Relaxed structures: Ca2Ge

The amount of As in Ca2Ge was varied, by putting it in place of one Ge atom in cells of 24 and 12 atoms. In each cell the atoms and the lattice relaxed.

As substituting for Ge in Ca2Ge (Pnma), 12.5% As, relaxed in r2SCAN (VASP):
24
Lattice="-7.6243 4.8237 0.0213 7.6243 4.8237 -0.0213 0.0252 4.8237 -9.0626" pbc="T T T"
Ca -4.915 8.442 -8.385
Ca 2.679 8.442 -8.385
As 5.745 8.442 -8.156
Ge -1.887 8.442 -8.104
Ca 0.201 6.03 -7.437
Ca 0.201 10.853 -7.437
Ca 3.932 5.964 -6.121
Ca -3.692 6.095 -6.099
Ge -5.79 8.442 -5.5
Ge 1.939 8.442 -5.499
Ca -1.209 3.618 -5.199
Ca -1.124 8.442 -5.213
Ca 1.165 6.027 -3.844
Ca 1.165 10.856 -3.844
Ge -1.889 6.047 -3.576
Ge 5.735 6.012 -3.597
Ca -3.97 8.442 -2.968
Ca 3.675 8.442 -2.938
Ca -0.136 3.618 -1.59
Ca -0.12 8.442 -1.611
Ge -5.689 6.03 -0.916
Ge 1.935 6.029 -0.937
Ca -2.636 6.02 -0.686
Ca 4.989 6.039 -0.707

As substituting for Ge in Ca2Ge (Pnma), 12.5% As, relaxed in PBEsol (GPAW):
24
Lattice="-7.4896 4.8005 0.0168 7.4896 4.8005 -0.0168 0.0196 4.8005 -9.0131" pbc="T T T"
Ca -4.845 8.401 -8.347
Ca 2.588 8.401 -8.344
Ge -1.834 8.401 -8.059
As 5.639 8.401 -8.094
Ca 0.19 5.987 -7.371
Ca 0.19 10.814 -7.371
Ca 3.87 5.947 -6.118
Ca -3.62 6.054 -6.102
Ge -5.678 8.401 -5.478
Ge 1.919 8.401 -5.466
Ca -1.215 3.6 -5.161
Ca -1.123 8.401 -5.18
Ca 1.168 5.999 -3.833
Ca 1.168 10.802 -3.833
Ge -1.871 6.018 -3.552
Ge 5.619 5.983 -3.569
Ca -3.904 8.401 -2.932
Ca 3.605 8.401 -2.886
Ca -0.139 3.6 -1.617
Ca -0.122 8.401 -1.626
Ge -5.605 5.997 -0.919
Ge 1.884 6.004 -0.936
Ca -2.569 5.995 -0.674
Ca 4.921 6.006 -0.691

As substituting for Ge in Ca2Ge (Pnma), 25% As, relaxed in r2SCAN (VASP):
12
Lattice="0 -4.8014 0 -7.6493 0 0.0452 0.0541 0 -9.0955" pbc="T T T"
Ca -4.867 -1.2 -8.405
As -1.84 -1.2 -8.131
Ca -7.394 -3.601 -7.428
Ca -3.721 -3.601 -6.064
Ge -5.755 -1.2 -5.529
Ca -1.144 -1.2 -5.214
Ca -6.504 -3.601 -3.813
Ge -1.896 -3.601 -3.571
Ca -3.975 -1.2 -2.985
Ca -0.121 -1.2 -1.578
Ge -5.7 -3.601 -0.9
Ca -2.655 -3.601 -0.685

As substituting for Ge in Ca2Ge (Pnma), 25% As, relaxed in PBEsol (GPAW):
12
Lattice="0 -4.7783 0 -7.5057 0 0.0415 0.049 0 -9.048" pbc="T T T"
Ca -4.808 -1.195 -8.366
As -1.802 -1.195 -8.082
Ca -7.264 -3.584 -7.367
Ca -3.636 -3.584 -6.075
Ge -5.633 -1.195 -5.503
Ca -1.147 -1.195 -5.18
Ca -6.352 -3.584 -3.809
Ge -1.873 -3.584 -3.543
Ca -3.903 -1.195 -2.939
Ca -0.126 -1.195 -1.604
Ge -5.61 -3.584 -0.901
Ca -2.585 -3.584 -0.67
